Crystal record: Y3Ga3In2N8 (P2/m)

Y3Ga3In2N8 was modelled from Y3Sc3In2N8 (P2/m; itself made from ScN by substitution) by replacing Sc by Ga.

The geometry is from HSE06 (VASP, 520 eV cutoff) under symmetry constraints. Values from r2SCAN (VASP) and the machine-learned potential PET-OMAD-S+D3(BJ) follow a separate relaxation.

Computing times, on virtual CPUs of a shared Intel Xeon server
Method | k-points | One run
HSE06 (VASP) | 3×5×2 | 51 min on 16 CPUs
r2SCAN (VASP) | 4×7×2 | 4.5 min on 4 CPUs
LAK (VASP) | 4×7×2 | 9.2 min on 2 CPUs
TASK (VASP) | 4×7×2 | 26 min on 2 CPUs
DD-RSH-CAM (VASP) | 3×4×1 | 6.6 min on 16 CPUs
PET-OMAD-S+D3(BJ) | n/a | under 1 s on 1 CPU
One run is the wall time to compute the 16-atom cell from scratch, at fixed geometry with those k-points, plus any analysis of its bands, orbitals and charges, which differs between methods. One run of DD-RSH-CAM (VASP) leaves out the run for its permittivity. Semilocal runs correct the energies, forces and stresses of HSE06 (VASP) for a coarse k-mesh, and a single run's time leaves them out.

A machine-learned potential finds that this structure, once disturbed, distorts and gains at least 24 meV per atom. The HSE06 k-mesh is coarse, which can put its gap about 0.1 eV off.

Method | Band gap (eV) | Formation energy (eV/atom) | Volume per atom (Å³) | Harmonic-mean electron mass (m_e)
HSE06 | 2.24 | −0.624 | 12.51 | n/a
r2SCAN | 1.55 | −0.753 | 12.66 | 0.205
PET-OMAD-S+D3(BJ) | n/a | −0.786 | 12.12 | n/a

In HSE06 the gap is indirect; the conduction edge is mainly N s and Ga s.

At 0 K, PET-OMAD-S+D3(BJ) finds it unstable against strain.

The crystal is monoclinic (P2/m). Its primitive cell in POSCAR format:
Y3Ga3In2N8
1.0
5.614 0 0.0217
0 3.2914 0
-1.8325 0 10.8262
N Ga Y In
8 3 3 2
Direct
0.3762 0 0.6309
0.1128 0.5 0.3726
0.8286 0 0.1483
0.695 0.5 0.902
0.8872 0.5 0.6274
0.6238 0 0.3691
0.305 0.5 0.098
0.1714 0 0.8517
0 0.5 0
0.2143 0.5 0.7395
0.7857 0.5 0.2605
0.7564 0 0.7617
0.5 0.5 0.5
0.2436 0 0.2383
0 0 0.5
0.5 0 0

Y has 6 N at 2.32 to 2.40 Å; In has 6 N at 2.25 to 2.35 Å.